Computed properties of TiZr2Si (R-3m)

TiZr2Si was modelled from HfZr2Ga (Fm-3m; itself made from Zr2TiAl by substitution) by replacing Ga by Al, then replacing Hf by Ti, then replacing Al by Si.

Method
We optimised the atoms and lattice with plane-wave PBE in VASP, keeping the symmetry. For comparison we relaxed it with the machine-learned potential SevenNet-l3i5.

Computing times, on virtual CPUs of a shared server
Method | k-points | One run
PBE (VASP) | 9×9×9 | 2.5 min on 8 CPUs
SevenNet-l3i5 | n/a | under 1 s on 1 CPU
One run is the wall time to compute the 8-atom cell from scratch, at fixed geometry with those k-points, plus any analysis of its bands, orbitals and charges, which differs between methods.

To within 0.02 Å, the relaxed crystal has the higher symmetry Fm-3m. A machine-learned potential finds that this structure, once disturbed, distorts and gains at least 200 meV per atom. In a test of crystals so near a higher symmetry, about one in twenty had stopped over 1 meV per atom short of its minimum. The density of states is a broadened average over interpolated bands, and can be 20% or more from the value at the Fermi level itself. Bulk TiZr2Si was computed with one antiparallel order, which can lower its symmetry. At its relaxed geometry under PBE, the parallel order ends about 70 meV per magnetic atom lower, so the moment, gap and stability given are not the ground state's.

Structure
The crystal is trigonal (R-3m). Its 8-atom cell in POSCAR format:
TiZr2Si
1.0
-2.3636 -4.0938 0
-2.3636 4.0938 0
-2.3636 -1.3646 -7.726
Si Zr Ti
2 4 2
Direct
0 0 0
0 0.5 0.5
0.2496 0.1248 0.6257
0.7504 0.3752 0.8743
0.2496 0.6248 0.1257
0.7504 0.8752 0.3743
0.5 0.75 0.75
0.5 0.25 0.25

Properties
Method | Formation energy (eV/atom) | Volume per atom (Å³) | Density of states within 0.4 eV of E_F (states/eV per atom)
PBE | −0.217 | 18.69 | 1.11
SevenNet-l3i5 | −0.295 | 18.44 | n/a

It has no band gap in PBE, and the states at the Fermi level are mainly Ti d and Zr d.

Stability
At 0 K, SevenNet-l3i5 finds almost no stiffness against one strain.